Crystal record: NbV4Co (F-43m)

This crystal was modelled from NbFe4Co (F-43m) by replacing Fe by V.

We optimised the atoms and lattice with plane-wave PBEsol, keeping the symmetry. For comparison we relaxed it with the hybrid HSE06, the machine-learned potential PET-OMat-S and r2SCAN.

Computing times, on virtual CPUs of a shared Intel Xeon server
Method | k-points | One run
PBEsol | 10×10×10 | 84 s on 1 CPU
r2SCAN | 10×10×10 | 85 s on 1 CPU
HSE06 | 8×8×8 | 1.8 min on 8 CPUs
PET-OMat-S | n/a | under 1 s on 1 CPU
PBEsol+DMFT (w2dynamics) | 16×16×16 | not given
One run is the wall time to compute the 6-atom cell from scratch, at fixed geometry with those k-points, plus any analysis of its bands, orbitals and charges, which differs between methods. DMFT's k-points and times are for primitive cells, which can have fewer atoms, and one run covers its bands and all the iterations of its loop.

HSE06 tends to make a metal's bands too wide and its moments too large, so a GGA is often nearer to measurement. The density of states is a broadened average over interpolated bands, and can be 20% or more from the value at the Fermi level itself. Bulk NbV4Co was computed with parallel spins. At its relaxed geometry under PBEsol, the lower of two antiparallel starts ends within 15 meV per magnetic atom, so the true order is left open.

The crystal is cubic (F-43m). Its primitive cell in POSCAR format:
NbV4Co
1.0
0 3.4449 3.4449
3.4449 0 3.4449
3.4449 3.4449 0
V Co Nb
4 1 1
Direct
0.3743 0.877 0.3743
0.3743 0.3743 0.877
0.3743 0.3743 0.3743
0.877 0.3743 0.3743
0.75 0.75 0.75
0 0 0

Property | Method and value
Formation energy (eV/atom) | PBEsol gives 0.171, PET-OMat-S gives 0.168
Spin moment per atom (μB) | PBEsol gives 0.25, HSE06 gives 0.49, r2SCAN gives 0.44
Volume per atom (Å³) | PBEsol gives 13.63, PET-OMat-S gives 14.17
Bulk modulus (GPa) | PBEsol gives 181, PET-OMat-S gives 167
Density of states at E_F (states/eV per atom) | PBEsol gives 1.25, HSE06 gives 0.55, r2SCAN gives 0.78
Shear modulus (GPa) | PBEsol gives 59, PET-OMat-S gives 50

It has no band gap in PBEsol, and the states at the Fermi level are mainly V d and Co d. It has none in HSE06 either. Dynamical mean-field theory (PBEsol+DMFT in w2dynamics; U = 7.3 eV and J = 0.88 eV on Co d; U = 3 eV and J = 0.48 eV on Nb d; U = 4.9 eV and J = 0.64 eV on V d) describes the paramagnet at 600 K. Such results depend on U and J. The paramagnet is a Fermi liquid. It has a mass enhancement of 1.4 and no large unscreened d moment.

At 0 K, PBEsol finds no imaginary vibration at the zone centre. In PBEsol it is unstable against its elements.